Relaxed structures: C24H10F24N10Rh2

Hydrostatic pressure was applied to C24H10F24N10Rh2. The atoms and the lattice relaxed at each pressure.

C24H10F24N10Rh2 (P-1), relaxed in rVV10:
{"group": "P-1", "cell": {"a": 9.254, "b": 9.311, "c": 10.613, "alpha": 108.96, "beta": 101.26, "gamma": 92.52}, "sites": [["C", "2i", 0.055, 0.1428, 0.3785], ["C", "2i", 0.1281, 0.8403, 0.947], ["C", "2i", 0.146, 0.2095, 0.6403], ["C", "2i", 0.1609, 0.1484, 0.5052], ["C", "2i", 0.2061, 0.5849, 0.2175], ["C", "2i", 0.2387, 0.8962, 0.0741], ["C", "2i", 0.2759, 0.1821, 0.7172], ["C", "2i", 0.2884, 0.6441, 0.3634], ["C", "2i", 0.3027, 0.5732, 0.4623], ["C", "2i", 0.3195, 0.2161, 0.8681], ["C", "2i", 0.3974, 0.679, 0.5775], ["C", "2i", 0.4499, 0.6679, 0.7159], ["F", "2i", 0.0366, 0.0034, 0.2771], ["F", "2i", 0.0817, 0.8255, 0.5967], ["F", "2i", 0.1, 0.2472, 0.323], ["F", "2i", 0.1042, 0.68, 0.1881], ["F", "2i", 0.1283, 0.4457, 0.187], ["F", "2i", 0.202, 0.2605, 0.9264], ["F", "2i", 0.2971, 0.5707, 0.1288], ["F", "2i", 0.3618, 0.0902, 0.8994], ["F", "2i", 0.3873, 0.7659, 0.8121], ["F", "2i", 0.4, 0.2975, 0.2374], ["F", "2i", 0.4131, 0.5234, 0.7143], ["F", "2i", 0.4345, 0.3293, 0.9311], ["H", "2i", 0.0167, 0.8409, 0.9685], ["H", "2i", 0.0534, 0.2615, 0.6772], ["H", "2i", 0.1395, 0.9126, 0.8854], ["H", "2i", 0.1428, 0.7228, 0.8892], ["H", "2i", 0.2532, 0.4612, 0.4513], ["N", "2i", 0.2922, 0.0899, 0.5019], ["N", "2i", 0.3231, 0.9392, 0.1782], ["N", "2i", 0.3625, 0.1107, 0.6326], ["N", "2i", 0.3691, 0.7834, 0.4171], ["N", "2i", 0.4365, 0.8047, 0.5487], ["Rh", "2i", 0.4395, 0.9815, 0.3845]]}

C24H10F24N10Rh2 (P-1), at 0.5 GPa, relaxed in rVV10 (doubtful):
{"group": "P-1", "cell": {"a": 9.135, "b": 9.195, "c": 10.446, "alpha": 101.22, "beta": 108.33, "gamma": 92.25}, "sites": [["C", "2i", 0.0979, 0.765, 0.9275], ["C", "2i", 0.147, 0.0529, 0.3822], ["C", "2i", 0.1541, 0.1608, 0.5102], ["C", "2i", 0.1549, 0.876, 0.0554], ["C", "2i", 0.1848, 0.2785, 0.7235], ["C", "2i", 0.2157, 0.1477, 0.6474], ["C", "2i", 0.2158, 0.3238, 0.8757], ["C", "2i", 0.3274, 0.6047, 0.4228], ["C", "2i", 0.3406, 0.552, 0.283], ["C", "2i", 0.3578, 0.715, 0.6385], ["C", "2i", 0.4146, 0.7967, 0.7862], ["C", "2i", 0.432, 0.7009, 0.5389], ["F", "2i", 0.0042, 0.0357, 0.2827], ["F", "2i", 0.0888, 0.3734, 0.9064], ["F", "2i", 0.1791, 0.9154, 0.408], ["F", "2i", 0.2437, 0.6177, 0.1865], ["F", "2i", 0.2513, 0.0948, 0.3219], ["F", "2i", 0.2528, 0.2043, 0.9357], ["F", "2i", 0.3035, 0.4016, 0.2346], ["F", "2i", 0.3154, 0.8974, 0.8161], ["F", "2i", 0.335, 0.4343, 0.9397], ["F", "2i", 0.4287, 0.7042, 0.8755], ["F", "2i", 0.4454, 0.1232, 0.1823], ["F", "2i", 0.4884, 0.5862, 0.2849], ["H", "2i", 0.0802, 0.8669, 0.118], ["H", "2i", 0.1569, 0.9879, 0.0335], ["H", "2i", 0.2694, 0.0554, 0.6859], ["H", "2i", 0.2731, 0.8584, 0.1138], ["H", "2i", 0.4547, 0.2488, 0.4502], ["N", "2i", 0.0537, 0.6797, 0.8228], ["N", "2i", 0.0927, 0.292, 0.505], ["N", "2i", 0.1113, 0.3638, 0.6365], ["N", "2i", 0.1994, 0.5643, 0.4518], ["N", "2i", 0.218, 0.6326, 0.5843], ["Rh", "2i", 0.0159, 0.5617, 0.6161]]}
